Relaxed structures: W3MoSi8

In W3MoSi8, every Mo atom was replaced by V or Nb. Each began in the structure of W3MoSi8, and the atoms and the lattice relaxed within its symmetry.

W3NbSi8 (C2/m), relaxed in PBEsol (GPAW):
{"group": "C2/m", "cell": {"a": 9.103, "b": 9.101, "c": 4.562, "beta": 119.9}, "sites": [["Nb", "2a", 0, 0, 0], ["Si", "4i", 0.1659, 0.5, 0.6684], ["Si", "4i", 0.1685, 0, 0.6673], ["Si", "8j", 0.0829, 0.2512, 0.332], ["W", "2b", 0, 0.5, 0], ["W", "4e", 0.25, 0.25, 0]]}
